Relaxed structures: PbS

One point defect at a time was put into PbS: Pb interstitial; Li interstitial; Cu interstitial. The perfect cell has 32 atoms. Its lattice was held, and the atoms relaxed.

A neutral Pb interstitial in PbS (Fm-3m), 32-atom cell, spin-polarized, relaxed in r2SCAN (VASP):
{"group": "I-43m", "cell": {"a": 11.947}, "sites": [["Pb", "2a", 0, 0, 0], ["Pb", "8c", 0.1487, 0.1487, 0.8513], ["Pb", "24g", 0.1223, 0.1223, 0.3735], ["S", "8c", 0.1379, 0.1379, 0.1379], ["S", "24g", 0.1238, 0.3755, 0.3755]]}

A neutral Pb interstitial in PbS (Fm-3m), 32-atom cell, spin-polarized, relaxed in PBEsol (VASP):
{"group": "I-43m", "cell": {"a": 11.801}, "sites": [["Pb", "2a", 0, 0, 0], ["Pb", "8c", 0.149, 0.149, 0.851], ["Pb", "24g", 0.1224, 0.1224, 0.3737], ["S", "8c", 0.1366, 0.1366, 0.1366], ["S", "24g", 0.1219, 0.3748, 0.3748]]}

A neutral Cu interstitial in PbS (Fm-3m), 32-atom cell, relaxed in r2SCAN (VASP):
{"group": "I-43m", "cell": {"a": 11.947}, "sites": [["Cu", "2a", 0, 0, 0], ["Pb", "8c", 0.1397, 0.1397, 0.8603], ["Pb", "24g", 0.121, 0.121, 0.3713], ["S", "8c", 0.1168, 0.1168, 0.1168], ["S", "24g", 0.1177, 0.3729, 0.3729]]}

A neutral Cu interstitial in PbS (Fm-3m), 32-atom cell, relaxed in PBEsol (VASP):
{"group": "I-43m", "cell": {"a": 11.801}, "sites": [["Cu", "2a", 0, 0, 0], ["Pb", "8c", 0.1401, 0.1401, 0.8599], ["Pb", "24g", 0.1211, 0.1211, 0.3707], ["S", "8c", 0.1168, 0.1168, 0.1168], ["S", "24g", 0.1173, 0.3724, 0.3724]]}
